Relaxed structures: Pd15AgSn4

One point defect at a time was put into Pd15AgSn4: Pd vacancy (site 4 of 6); Sn vacancy (site 1 of 2). The perfect cell has 40 atoms. Its lattice was held, and the atoms relaxed.

Pd15AgSn4 (P4/mmm), relaxed in r2SCAN:
{"group": "P4/mmm", "cell": {"a": 4.004, "c": 19.856}, "sites": [["Ag", "1c", 0.5, 0.5, 0], ["Pd", "1a", 0, 0, 0], ["Pd", "2e", 0, 0.5, 0.5], ["Pd", "2g", 0, 0, 0.1996], ["Pd", "2g", 0, 0, 0.3995], ["Pd", "4i", 0, 0.5, 0.0997], ["Pd", "4i", 0, 0.5, 0.2987], ["Sn", "2h", 0.5, 0.5, 0.1963], ["Sn", "2h", 0.5, 0.5, 0.399]]}

A neutral Pd vacancy (site 4 of 6) in Pd15AgSn4 (P4/mmm), 40-atom cell, relaxed in r2SCAN:
{"group": "I4mm", "cell": {"a": 5.663, "c": 39.712}, "sites": [["Ag", "4b", 0, 0.5, 0.0003], ["Pd", "2a", 0, 0, 0.0003], ["Pd", "2a", 0, 0, 0.1011], ["Pd", "2a", 0, 0, 0.299], ["Pd", "2a", 0, 0, 0.3997], ["Pd", "2a", 0, 0, 0.5002], ["Pd", "2a", 0, 0, 0.6008], ["Pd", "2a", 0, 0, 0.6999], ["Pd", "2a", 0, 0, 0.7993], ["Pd", "2a", 0, 0, 0.8998], ["Pd", "8c", 0.2478, 0.2478, 0.2483], ["Pd", "8c", 0.2479, 0.2479, 0.1511], ["Pd", "8c", 0.2498, 0.2498, 0.9501], ["Pd", "8c", 0.25, 0.25, 0.3499], ["Pd", "8c", 0.25, 0.25, 0.0505], ["Sn", "4b", 0, 0.5, 0.0989], ["Sn", "4b", 0, 0.5, 0.1996], ["Sn", "4b", 0, 0.5, 0.2998], ["Sn", "4b", 0, 0.5, 0.4016]]}

A neutral Pd vacancy (site 4 of 6) in Pd15AgSn4 (P4/mmm), 40-atom cell, relaxed in PBEsol:
{"group": "I4mm", "cell": {"a": 5.618, "c": 39.456}, "sites": [["Ag", "4b", 0, 0.5, 0.0003], ["Pd", "2a", 0, 0, 0.0003], ["Pd", "2a", 0, 0, 0.1008], ["Pd", "2a", 0, 0, 0.2992], ["Pd", "2a", 0, 0, 0.3999], ["Pd", "2a", 0, 0, 0.5002], ["Pd", "2a", 0, 0, 0.6005], ["Pd", "2a", 0, 0, 0.6998], ["Pd", "2a", 0, 0, 0.7996], ["Pd", "2a", 0, 0, 0.9], ["Pd", "8c", 0.2481, 0.2481, 0.2485], ["Pd", "8c", 0.2483, 0.2483, 0.1508], ["Pd", "8c", 0.2498, 0.2498, 0.9505], ["Pd", "8c", 0.2498, 0.2498, 0.3501], ["Pd", "8c", 0.2499, 0.2499, 0.0501], ["Sn", "4b", 0, 0.5, 0.0988], ["Sn", "4b", 0, 0.5, 0.1995], ["Sn", "4b", 0, 0.5, 0.2998], ["Sn", "4b", 0, 0.5, 0.4017]]}

A neutral Sn vacancy (site 1 of 2) in Pd15AgSn4 (P4/mmm), 40-atom cell, relaxed in r2SCAN:
{"group": "I4mm", "cell": {"a": 5.663, "c": 39.712}, "sites": [["Ag", "2a", 0, 0, 0.0016], ["Ag", "2a", 0, 0, 0.502], ["Pd", "4b", 0, 0.5, 0.0016], ["Pd", "4b", 0, 0.5, 0.0995], ["Pd", "4b", 0, 0.5, 0.1983], ["Pd", "4b", 0, 0.5, 0.2998], ["Pd", "4b", 0, 0.5, 0.4011], ["Pd", "8c", 0.2472, 0.2472, 0.0516], ["Pd", "8c", 0.2489, 0.2489, 0.1477], ["Pd", "8c", 0.2495, 0.2495, 0.9514], ["Pd", "8c", 0.2496, 0.2496, 0.7488], ["Pd", "8c", 0.2497, 0.2497, 0.3507], ["Sn", "2a", 0, 0, 0.1974], ["Sn", "2a", 0, 0, 0.2995], ["Sn", "2a", 0, 0, 0.4023], ["Sn", "2a", 0, 0, 0.5988], ["Sn", "2a", 0, 0, 0.697], ["Sn", "2a", 0, 0, 0.7998], ["Sn", "2a", 0, 0, 0.902]]}

A neutral Sn vacancy (site 1 of 2) in Pd15AgSn4 (P4/mmm), 40-atom cell, relaxed in PBEsol:
{"group": "I4mm", "cell": {"a": 5.618, "c": 39.456}, "sites": [["Ag", "2a", 0, 0, 0.0017], ["Ag", "2a", 0, 0, 0.5021], ["Pd", "4b", 0, 0.5, 0.0017], ["Pd", "4b", 0, 0.5, 0.0993], ["Pd", "4b", 0, 0.5, 0.1982], ["Pd", "4b", 0, 0.5, 0.2998], ["Pd", "4b", 0, 0.5, 0.4013], ["Pd", "8c", 0.2468, 0.2468, 0.0514], ["Pd", "8c", 0.2484, 0.2484, 0.1474], ["Pd", "8c", 0.2495, 0.2495, 0.9518], ["Pd", "8c", 0.2496, 0.2496, 0.7488], ["Pd", "8c", 0.2497, 0.2497, 0.3508], ["Sn", "2a", 0, 0, 0.1975], ["Sn", "2a", 0, 0, 0.2996], ["Sn", "2a", 0, 0, 0.4024], ["Sn", "2a", 0, 0, 0.5986], ["Sn", "2a", 0, 0, 0.697], ["Sn", "2a", 0, 0, 0.7999], ["Sn", "2a", 0, 0, 0.9021]]}
